Relaxed structures: Ge3Sn

A uniaxial stress strained Ge3Sn along [110]. Positive strain is tensile. Indices refer to the conventional cell of the ordered crystal (P-4m2). On the cubic axes of the simpler crystal in which Sn and Ge aren't told apart, [110] is of the type <100>. The atoms and the rest of the lattice relaxed, so that the only stress is the imposed one.

Ge3Sn (P-4m2), relaxed in TPSS (VASP):
{"group": "P-4m2", "cell": {"a": 4.219, "c": 5.992}, "sites": [["Ge", "1d", 0, 0, 0.5], ["Ge", "2g", 0, 0.5, 0.2669], ["Sn", "1b", 0.5, 0.5, 0]]}

Ge3Sn (P-4m2), -2.4% uniaxial strain along [110], relaxed in PBE (GPAW):
{"group": "C222", "cell": {"a": 5.84, "b": 6.027, "c": 6.053}, "sites": [["Ge", "2d", 0, 0, 0.5], ["Ge", "4k", 0.25, 0.25, 0.267], ["Sn", "2b", 0, 0.5, 0]]}

Ge3Sn (P-4m2), -2.4% uniaxial strain along [110], relaxed in TPSS (VASP):
{"group": "C222", "cell": {"a": 5.823, "b": 6.011, "c": 6.037}, "sites": [["Ge", "2d", 0, 0, 0.5], ["Ge", "4k", 0.25, 0.25, 0.267], ["Sn", "2b", 0, 0.5, 0]]}

Ge3Sn (P-4m2), -2.4% uniaxial strain along [110], relaxed in LDA (CP2K):
{"group": "C222", "cell": {"a": 5.665, "b": 5.845, "c": 5.864}, "sites": [["Ge", "2d", 0, 0, 0.5], ["Ge", "4k", 0.25, 0.25, 0.2669], ["Sn", "2b", 0, 0.5, 0]]}

Ge3Sn (P-4m2), -1.2% uniaxial strain along [110], relaxed in PBE (GPAW):
{"group": "C222", "cell": {"a": 5.912, "b": 6.005, "c": 6.029}, "sites": [["Ge", "2d", 0, 0, 0.5], ["Ge", "4k", 0.25, 0.25, 0.2669], ["Sn", "2b", 0, 0.5, 0]]}

Ge3Sn (P-4m2), -1.2% uniaxial strain along [110], relaxed in TPSS (VASP):
{"group": "C222", "cell": {"a": 5.894, "b": 5.988, "c": 6.014}, "sites": [["Ge", "2d", 0, 0, 0.5], ["Ge", "4k", 0.25, 0.25, 0.267], ["Sn", "2b", 0, 0.5, 0]]}

Ge3Sn (P-4m2), -1.2% uniaxial strain along [110], relaxed in LDA (CP2K):
{"group": "C222", "cell": {"a": 5.734, "b": 5.824, "c": 5.842}, "sites": [["Ge", "2d", 0, 0, 0.5], ["Ge", "4k", 0.25, 0.25, 0.2669], ["Sn", "2b", 0, 0.5, 0]]}

Ge3Sn (P-4m2), +1.2% uniaxial strain along [110], relaxed in PBE (GPAW):
{"group": "C222", "cell": {"a": 5.964, "b": 6.056, "c": 5.987}, "sites": [["Ge", "2d", 0, 0, 0.5], ["Ge", "4k", 0.25, 0.25, 0.7332], ["Sn", "2b", 0, 0.5, 0]]}

Ge3Sn (P-4m2), +1.2% uniaxial strain along [110], relaxed in TPSS (VASP):
{"group": "C222", "cell": {"a": 5.946, "b": 6.037, "c": 5.971}, "sites": [["Ge", "2d", 0, 0, 0.5], ["Ge", "4k", 0.25, 0.25, 0.7331], ["Sn", "2b", 0, 0.5, 0]]}

Ge3Sn (P-4m2), +1.2% uniaxial strain along [110], relaxed in LDA (CP2K):
{"group": "C222", "cell": {"a": 5.786, "b": 5.874, "c": 5.802}, "sites": [["Ge", "2d", 0, 0, 0.5], ["Ge", "4k", 0.25, 0.25, 0.7332], ["Sn", "2b", 0, 0.5, 0]]}

Ge3Sn (P-4m2), +2.4% uniaxial strain along [110], relaxed in PBE (GPAW):
{"group": "C222", "cell": {"a": 5.945, "b": 6.127, "c": 5.968}, "sites": [["Ge", "2d", 0, 0, 0.5], ["Ge", "4k", 0.25, 0.25, 0.7332], ["Sn", "2b", 0, 0.5, 0]]}

Ge3Sn (P-4m2), +2.4% uniaxial strain along [110], relaxed in TPSS (VASP):
{"group": "C222", "cell": {"a": 5.927, "b": 6.109, "c": 5.951}, "sites": [["Ge", "2d", 0, 0, 0.5], ["Ge", "4k", 0.25, 0.25, 0.7332], ["Sn", "2b", 0, 0.5, 0]]}

Ge3Sn (P-4m2), +2.4% uniaxial strain along [110], relaxed in LDA (CP2K):
{"group": "C222", "cell": {"a": 5.769, "b": 5.943, "c": 5.784}, "sites": [["Ge", "2d", 0, 0, 0.5], ["Ge", "4k", 0.25, 0.25, 0.7333], ["Sn", "2b", 0, 0.5, 0]]}

Ge3Sn (P-4m2), +2.4% uniaxial strain along [110], other dimensions held, relaxed in PBE (GPAW):
{"group": "C222", "cell": {"a": 5.984, "b": 6.127, "c": 6.008}, "sites": [["Ge", "2d", 0, 0, 0.5], ["Ge", "4k", 0.25, 0.25, 0.7334], ["Sn", "2b", 0, 0.5, 0]]}

Ge3Sn (P-4m2), +2.4% uniaxial strain along [110], other dimensions held, relaxed in TPSS (VASP):
{"group": "C222", "cell": {"a": 5.966, "b": 6.109, "c": 5.992}, "sites": [["Ge", "2d", 0, 0, 0.5], ["Ge", "4k", 0.25, 0.25, 0.7334], ["Sn", "2b", 0, 0.5, 0]]}

Ge3Sn (P-4m2), +2.4% uniaxial strain along [110], other dimensions held, relaxed in LDA (CP2K):
{"group": "C222", "cell": {"a": 5.804, "b": 5.943, "c": 5.822}, "sites": [["Ge", "2d", 0, 0, 0.5], ["Ge", "4k", 0.25, 0.25, 0.7335], ["Sn", "2b", 0, 0.5, 0]]}
